Relaxed structures: WO3

In WO3, one W atom in 8 (site 2 of 2) was replaced by Na, Zr or Cd. All runs used one cell of 32 atoms, in which the atoms and the lattice relaxed.

Zr substituting for W (site 2 of 2) in WO3 (P21/c), 1 in 8, spin-polarized, relaxed in r2SCAN (doubtful: the cells may differ in a second way, such as a distortion that only some of them made, so their differences needn't come from the stated change):
32
Lattice="-0.0086 7.68 0.0092 0.0686 0.0092 7.7307 7.7387 -0.0087 -0.0538" pbc="T T T"
O 5.789 7.656 -0.019
W 5.65 3.72 1.734
Zr 2.026 0.103 1.845
O 4.074 0.086 1.826
O 7.69 0.144 1.804
O 2.093 2.14 1.81
O 2.013 5.723 1.822
O 5.788 1.938 1.931
O 3.887 3.902 1.939
O 7.707 3.854 1.919
O 5.876 5.735 1.94
W 1.752 3.94 2.116
W 5.902 7.532 2.104
O 5.844 3.838 3.833
O 2.047 0.12 3.917
O 1.921 3.897 3.901
O 5.858 7.649 3.889
W 6.018 3.679 5.597
O 7.783 3.834 5.748
W 1.77 7.54 5.714
O 7.726 7.651 5.727
O 1.951 1.948 5.786
O 5.859 1.897 5.752
O 3.922 3.828 5.794
O 1.934 5.744 5.766
O 5.813 5.729 5.804
O 3.901 7.66 5.787
W 2.151 3.727 5.946
W 5.67 7.512 5.943
O 2.084 0.132 7.528
O 5.842 3.826 7.69
O 1.978 3.878 7.718

Zr substituting for W (site 2 of 2) in WO3 (P21/c), 1 in 8, spin-polarized, relaxed in PBEsol (doubtful):
32
Lattice="-0.0064 7.6766 0.0065 0.0665 0.0065 7.7191 7.7211 -0.0065 -0.0556" pbc="T T T"
O 5.781 7.647 -0.019
W 5.65 3.724 1.738
Zr 2.014 0.096 1.847
O 4.056 0.097 1.83
O 7.674 0.121 1.793
O 2.053 2.128 1.811
O 2.035 5.722 1.821
O 5.806 1.937 1.918
O 3.875 3.882 1.929
O 7.687 3.883 1.914
O 5.847 5.729 1.94
W 1.765 3.928 2.1
W 5.87 7.539 2.086
O 5.824 3.827 3.82
O 2.043 0.123 3.908
O 1.924 3.894 3.897
O 5.848 7.654 3.885
W 5.989 3.691 5.598
O 1.928 5.736 5.741
W 1.781 7.546 5.717
O 7.704 7.653 5.715
O 1.95 1.943 5.774
O 5.837 1.893 5.752
O 0.048 3.833 5.79
O 3.92 3.829 5.784
O 5.807 5.723 5.782
O 3.889 7.653 5.769
W 2.134 3.73 5.929
W 5.669 7.523 5.921
O 2.07 0.107 7.525
O 5.835 3.829 7.668
O 1.971 3.885 7.708

Cd substituting for W (site 2 of 2) in WO3 (P21/c), 1 in 8, spin-polarized, relaxed in PBEsol (doubtful):
32
Lattice="-0.0477 7.7771 -0.0199 0.1184 -0.0232 7.5737 7.5749 -0.0498 -0.0015" pbc="T T T"
O 5.823 -0.006 0.037
O 5.664 3.837 0.03
O 3.994 7.346 1.366
O 2.221 1.952 1.57
W 2.101 3.686 1.686
O 0.061 3.696 1.849
Cd 1.922 7.547 1.762
O 3.853 4.154 1.869
O 5.983 5.822 1.945
W 5.735 0.232 2.04
O 5.469 2.003 1.974
W 5.83 4.078 2.021
O 7.501 0.226 2.095
O 1.413 5.466 2.371
O 1.962 3.663 3.723
O 2.195 0.109 3.849
O 5.739 3.896 3.828
O 5.359 7.723 3.82
O 2.071 5.805 5.397
W 1.84 4.064 5.533
O 7.535 7.637 5.457
W 2.063 0.214 5.625
O 5.819 1.867 5.685
O 3.822 3.718 5.68
O 7.605 3.962 5.653
O 5.572 5.755 5.734
W 5.738 7.515 5.741
O 1.837 1.989 5.823
W 5.627 3.623 5.802
O 3.856 0.111 5.982
O 1.487 7.349 7.304
O 2.015 4.112 7.508
